Relaxed structures: ScHf4Rh5

Films of ScHf4Rh5 with (101) faces were cut to different thicknesses. Each has the bulk's composition, and bare surfaces. Indices refer to the conventional cell of the ordered crystal (P4/mmm). On the cubic axes of the simpler crystal in which Sc and Hf aren't told apart, (101) is of the type {510}. The in-plane lattice was held at the bulk's, and all atoms relaxed.

ScHf4Rh5 (P4/mmm), relaxed in PBEsol:
{"group": "P4/mmm", "cell": {"a": 3.239, "c": 16.016}, "sites": [["Hf", "2g", 0, 0, 0.1988], ["Hf", "2g", 0, 0, 0.4], ["Rh", "1d", 0.5, 0.5, 0.5], ["Rh", "2h", 0.5, 0.5, 0.1018], ["Rh", "2h", 0.5, 0.5, 0.2995], ["Sc", "1a", 0, 0, 0]]}

The (101) surface of ScHf4Rh5 (P4/mmm), 6.3 Å film, relaxed in r2SCAN:
20
Lattice="16.4253 0 0 0 3.2637 0 0 0 18.6873" pbc="T T F"
Rh 0.976 1.632 6.603
Hf 9.429 0 6.886
Rh 4.339 1.632 7.014
Hf 12.491 0 7.574
Sc 15.711 0 7.694
Hf 2.495 0 7.944
Rh 7.927 1.632 8.068
Hf 5.761 0 8.486
Rh 10.791 1.632 8.722
Rh 13.843 1.632 9.142
Rh 0.692 1.632 9.545
Rh 3.744 1.632 9.966
Hf 8.775 0 10.201
Rh 6.609 1.632 10.62
Hf 12.041 0 10.743
Sc 15.25 0 10.993
Hf 2.044 0 11.113
Rh 10.196 1.632 11.673
Hf 5.107 0 11.802
Rh 13.56 1.632 12.084

The (101) surface of ScHf4Rh5 (P4/mmm), 6.3 Å film, relaxed in PBEsol:
20
Lattice="16.342 0 0 0 3.2387 0 0 0 18.6873" pbc="T T F"
Rh 0.967 1.619 6.614
Hf 9.406 0 6.898
Rh 4.303 1.619 7.045
Hf 12.45 0 7.565
Sc 15.624 0 7.688
Hf 2.466 0 7.968
Rh 7.882 1.619 8.074
Hf 5.724 0 8.503
Rh 10.737 1.619 8.715
Rh 13.788 1.619 9.151
Rh 0.674 1.619 9.537
Rh 3.725 1.619 9.972
Hf 8.738 0 10.184
Rh 6.579 1.619 10.613
Hf 11.996 0 10.719
Sc 15.18 0 10.999
Hf 2.012 0 11.122
Rh 10.159 1.619 11.642
Hf 5.055 0 11.79
Rh 13.494 1.619 12.073

The (101) surface of ScHf4Rh5 (P4/mmm), 9.5 Å film, relaxed in r2SCAN:
30
Lattice="16.4253 0 0 0 3.2637 0 0 0 21.849" pbc="T T F"
Hf 9.267 0 6.566
Rh 1.153 1.632 6.758
Hf 12.62 0 7.245
Rh 4.474 1.632 7.219
Sc 15.812 0 7.713
Rh 7.818 1.632 7.96
Rh 10.784 1.632 8.045
Hf 2.577 0 8.188
Hf 5.763 0 8.783
Rh 13.769 1.632 9.03
Rh 0.696 1.632 9.656
Hf 8.927 0 9.812
Rh 3.839 1.632 10.114
Hf 11.967 0 10.382
Sc 15.165 0 10.924
Rh 6.953 1.632 10.924
Hf 1.939 0 11.467
Rh 10.066 1.632 11.735
Hf 4.978 0 12.037
Rh 13.209 1.632 12.193
Rh 0.136 1.632 12.819
Hf 8.143 0 13.066
Hf 11.329 0 13.66
Rh 3.122 1.632 13.804
Rh 6.088 1.632 13.889
Sc 14.519 0 14.136
Hf 1.285 0 14.604
Rh 9.432 1.632 14.63
Rh 12.752 1.632 15.091
Hf 4.638 0 15.283

The (101) surface of ScHf4Rh5 (P4/mmm), 9.5 Å film, relaxed in PBEsol:
30
Lattice="16.342 0 0 0 3.2387 0 0 0 21.849" pbc="T T F"
Hf 9.224 0 6.581
Rh 1.147 1.619 6.779
Hf 12.548 0 7.277
Rh 4.449 1.619 7.263
Sc 15.723 0 7.722
Rh 7.754 1.619 7.963
Rh 10.698 1.619 8.094
Hf 2.552 0 8.219
Hf 5.722 0 8.829
Rh 13.716 1.619 9.051
Rh 0.67 1.619 9.652
Hf 8.883 0 9.795
Rh 3.794 1.619 10.139
Hf 11.916 0 10.375
Sc 15.089 0 10.924
Rh 6.917 1.619 10.924
Hf 1.919 0 11.474
Rh 10.041 1.619 11.71
Hf 4.952 0 12.054
Rh 13.165 1.619 12.197
Rh 0.119 1.619 12.798
Hf 8.113 0 13.02
Hf 11.283 0 13.63
Rh 3.137 1.619 13.755
Rh 6.081 1.619 13.886
Sc 14.454 0 14.127
Hf 1.287 0 14.572
Rh 9.386 1.619 14.586
Rh 12.688 1.619 15.07
Hf 4.611 0 15.268

The (101) surface of ScHf4Rh5 (P4/mmm), 12.6 Å film, relaxed in r2SCAN:
40
Lattice="16.4253 0 0 0 3.2637 0 0 0 25.0107" pbc="T T F"
Hf 9.056 0 6.429
Rh 1.147 1.632 6.77
Hf 12.506 0 7.213
Rh 4.436 1.632 7.372
Sc 15.754 0 7.659
Rh 10.597 1.632 7.825
Rh 7.672 1.632 7.925
Hf 2.527 0 8.249
Hf 5.726 0 8.917
Rh 13.755 1.632 9.018
Rh 0.619 1.632 9.622
Hf 8.962 0 9.668
Rh 3.807 1.632 10.242
Hf 11.954 0 10.31
Sc 15.1 0 10.88
Rh 6.976 1.632 10.944
Hf 1.839 0 11.442
Rh 10.143 1.632 11.772
Hf 5.053 0 12.142
Rh 13.233 1.632 12.232
Rh 0.043 1.632 12.779
Hf 8.222 0 12.869
Rh 3.133 1.632 13.239
Hf 11.436 0 13.569
Sc 14.6 0 14.13
Rh 6.3 1.632 14.066
Hf 1.322 0 14.701
Rh 9.468 1.632 14.768
Hf 4.313 0 15.342
Rh 12.657 1.632 15.388
Rh 15.946 1.632 15.993
Hf 7.549 0 16.094
Hf 10.748 0 16.762
Rh 5.603 1.632 17.086
Rh 2.679 1.632 17.186
Sc 13.947 0 17.352
Rh 8.839 1.632 17.639
Hf 0.769 0 17.798
Rh 12.128 1.632 18.241
Hf 4.219 0 18.582

The (101) surface of ScHf4Rh5 (P4/mmm), 12.6 Å film, relaxed in PBEsol:
40
Lattice="16.342 0 0 0 3.2387 0 0 0 25.0107" pbc="T T F"
Hf 9.119 0 6.526
Rh 1.166 1.619 6.79
Hf 12.492 0 7.237
Rh 4.429 1.619 7.383
Sc 15.697 0 7.67
Rh 7.678 1.619 7.942
Rh 10.616 1.619 7.994
Hf 2.531 0 8.273
Hf 5.717 0 8.93
Rh 13.707 1.619 9.009
Rh 0.607 1.619 9.623
Hf 8.919 0 9.727
Rh 3.785 1.619 10.24
Hf 11.9 0 10.323
Sc 15.023 0 10.884
Rh 6.925 1.619 10.943
Hf 1.822 0 11.448
Rh 10.105 1.619 11.784
Hf 5.025 0 12.136
Rh 13.19 1.619 12.24
Rh 0.019 1.619 12.771
Hf 8.183 0 12.875
Rh 3.104 1.619 13.227
Hf 11.386 0 13.563
Sc 14.527 0 14.127
Rh 6.283 1.619 14.068
Hf 1.308 0 14.688
Rh 9.423 1.619 14.77
Hf 4.289 0 15.284
Rh 12.602 1.619 15.388
Rh 15.844 1.619 16.002
Hf 7.491 0 16.081
Hf 10.677 0 16.738
Rh 2.592 1.619 17.017
Rh 5.53 1.619 17.068
Sc 13.853 0 17.341
Rh 8.779 1.619 17.627
Hf 0.717 0 17.774
Rh 12.042 1.619 18.22
Hf 4.09 0 18.484
